Relaxed structures: LaYAgCu

Films of LaYAgCu with (110) faces were cut to different thicknesses. Each has the bulk's composition, and bare surfaces. The in-plane lattice was held at the bulk's, and all atoms relaxed.

The (110) surface of LaYAgCu (P4mm), 5.0 Å film, relaxed in r2SCAN:
8
Lattice="7.3941 0 0 0 5.0967 0 0 0 15.5047" pbc="T T F"
La 7.387 2.548 6.304
Y 3.518 2.548 6.497
Ag 5.392 0 6.817
Cu 1.778 0 6.913
Cu 1.778 2.548 8.591
Ag 5.392 2.548 8.688
Y 3.518 0 9.007
La 7.387 0 9.201

The (110) surface of LaYAgCu (P4mm), 5.0 Å film, relaxed in PBEsol:
8
Lattice="7.3384 0 0 0 5.0069 0 0 0 15.5047" pbc="T T F"
La 7.318 2.503 6.271
Y 3.504 2.503 6.486
Ag 5.382 0 6.857
Cu 1.735 0 6.975
Cu 1.735 2.503 8.529
Ag 5.382 2.503 8.648
Y 3.504 0 9.018
La 7.318 0 9.234

The (110) surface of LaYAgCu (P4mm), 7.5 Å film, relaxed in r2SCAN:
12
Lattice="7.3941 0 0 0 5.0967 0 0 0 18.0094" pbc="T T F"
La 7.383 2.548 6.374
Y 3.485 2.548 6.525
Ag 5.295 0 6.635
Cu 1.866 0 6.728
La 0.032 0 9.005
Y 3.5 0 9.005
Cu 1.969 2.548 9.005
Ag 5.273 2.548 9.005
Cu 1.866 0 11.282
Ag 5.295 0 11.375
Y 3.485 2.548 11.484
La 7.383 2.548 11.635

The (110) surface of LaYAgCu (P4mm), 7.5 Å film, relaxed in PBEsol:
12
Lattice="7.3384 0 0 0 5.0069 0 0 0 18.0094" pbc="T T F"
La 7.319 2.503 6.438
Y 3.464 2.503 6.529
Ag 5.264 0 6.681
Cu 1.85 0 6.76
La 0.033 0 9.005
Y 3.475 0 9.005
Cu 1.954 2.503 9.005
Ag 5.227 2.503 9.005
Cu 1.85 0 11.249
Ag 5.264 0 11.328
Y 3.464 2.503 11.48
La 7.319 2.503 11.571

The (110) surface of LaYAgCu (P4mm), 10.0 Å film, relaxed in r2SCAN:
16
Lattice="7.3941 0 0 0 5.0967 0 0 0 20.514" pbc="T T F"
La 0.008 2.548 6.325
Y 3.515 2.548 6.395
Ag 5.314 0 6.747
Cu 1.861 0 6.801
Cu 1.92 2.548 8.673
Ag 5.262 2.548 8.752
Y 3.474 0 9.076
La 0.008 0 9.173
La 0.008 2.548 11.341
Y 3.474 2.548 11.438
Cu 1.92 0 11.841
Ag 5.262 0 11.762
Cu 1.861 2.548 13.713
Ag 5.314 2.548 13.767
Y 3.515 0 14.119
La 0.008 0 14.189

The (110) surface of LaYAgCu (P4mm), 10.0 Å film, relaxed in PBEsol:
16
Lattice="7.3384 0 0 0 5.0069 0 0 0 20.514" pbc="T T F"
La 0.005 2.503 6.396
Y 3.496 2.503 6.42
Ag 5.298 0 6.819
Cu 1.826 0 6.87
Cu 1.907 2.503 8.677
Ag 5.219 2.503 8.759
Y 3.448 0 9.09
La 0.003 0 9.248
La 0.003 2.503 11.266
Y 3.448 2.503 11.424
Cu 1.907 0 11.837
Ag 5.219 0 11.755
Cu 1.826 2.503 13.644
Ag 5.298 2.503 13.695
La 0.005 0 14.118
Y 3.496 0 14.094
